Crystal record: BaHfSe3 (P-1)

The starting structure is a calculated one from the Alexandria database (agm002315054).

Method
We optimised the atoms and lattice with plane-wave HSE06 in our DFT code, keeping the symmetry. We then ran r2SCAN+rVV10+SOC (our DFT code) on the result. For comparison we relaxed it with r2SCAN (our DFT code).

Computing times, on virtual CPUs of a shared AMD EPYC server
Method | k-points | One run
HSE06 (our DFT code) | 3×3×3 | 80 s on 2 CPUs
r2SCAN (our DFT code) | 4×4×4 | 2.7 min on 1 CPU
r2SCAN+rVV10+SOC (our DFT code) | 4×4×4 | 78 s on 4 CPUs
DD-r2SCANH (VASP) | 2×2×3 | not given
One run is the wall time to compute the 10-atom cell from scratch, at fixed geometry with those k-points, plus any analysis of its bands, orbitals and charges, which differs between methods. One run of DD-r2SCANH (VASP) leaves out the run for its permittivity. Semilocal runs correct the energies, forces and stresses of HSE06 (our DFT code) for a coarse k-mesh, and a single run's time leaves them out.

The HSE06 k-mesh is coarse, which can put its gap about 0.05 eV off.

Structure
The crystal is triclinic (P-1). Its primitive cell in POSCAR format:
BaHfSe3
1.0
6.5371 0.0121 0.0404
0.0467 7.2386 -0.0129
1.2263 3.5614 6.1891
Se Ba Hf
6 2 2
Direct
0.2097 0.1307 0.2058
0.7903 0.8693 0.7942
0.2244 0.6639 0.1349
0.7756 0.3361 0.8651
0.3146 0.2 0.66
0.6854 0.8 0.34
0.2245 0.6653 0.6627
0.7755 0.3347 0.3373
0 0 0
0.5 0 0

Ba has 6 Se at 3.29 to 3.42 Å.

Properties
Property | HSE06 | r2SCAN | r2SCAN+rVV10+SOC
Band gap (eV) | 0.91 | 0.47 | 0.39
Formation energy (eV/atom) | −1.838 | −1.894 | n/a
Volume per atom (Å³) | 29.28 | 29.15 | n/a
Harmonic-mean electron mass (m_e) | n/a | 0.288 | n/a
Harmonic-mean hole mass (m_e) | n/a | 0.42 | n/a

PBEsol in our DFT code disagrees on the band gap, giving 0.00 eV.

Stability
At 0 K, HSE06 finds no imaginary vibration at the zone centre, though the machine-learned potential PET-MAD-S 1.6 finds a vibration that is very soft or unstable.